Relaxed structures: AuAgF6

The Ag and Au atoms of AuAgF6 were arranged in different patterns on the sites that they share. All patterns used one cell of 24 atoms with 6 of these sites, and the atoms and the lattice relaxed.

AuAgF6 (R-3), relaxed in r2SCAN (VASP):
{"group": "R-3", "cell": {"a": 5.458, "c": 14.838}, "sites": [["Ag", "3a", 0, 0, 0], ["Au", "3b", 0, 0, 0.5], ["F", "18f", 0.0211, 0.4001, 0.2443]]}

AuAgF6 (P3), relaxed in PBEsol (GPAW):
{"group": "P3", "cell": {"a": 5.692, "c": 14.324}, "sites": [["Ag", "1b", "1/3", "2/3", 0.6684], ["Ag", "1c", "2/3", "1/3", 0.0012], ["Ag", "1c", "2/3", "1/3", 0.5053], ["Au", "1a", 0, 0, 0.3389], ["Au", "1a", 0, 0, 0.8344], ["Au", "1b", "1/3", "2/3", 0.1697], ["F", "3d", 0.0055, 0.5725, 0.0881], ["F", "3d", 0.086, 0.7614, 0.7541], ["F", "3d", 0.0943, 0.3357, 0.2531], ["F", "3d", 0.3221, 0.0851, 0.9156], ["F", "3d", 0.3367, 0.2332, 0.421], ["F", "3d", 0.4419, 0.0038, 0.5861]]}

AuAgF6 (P-3), relaxed in PBEsol (GPAW):
{"group": "P-3", "cell": {"a": 5.681, "c": 14.33}, "sites": [["Ag", "1a", 0, 0, 0], ["Ag", "2d", "1/3", "2/3", 0.1617], ["Au", "1b", 0, 0, 0.5], ["Au", "2d", "1/3", "2/3", 0.6709], ["F", "6g", 0.0032, 0.4292, 0.7515], ["F", "6g", 0.0958, 0.7563, 0.5869], ["F", "6g", 0.098, 0.3253, 0.0806]]}
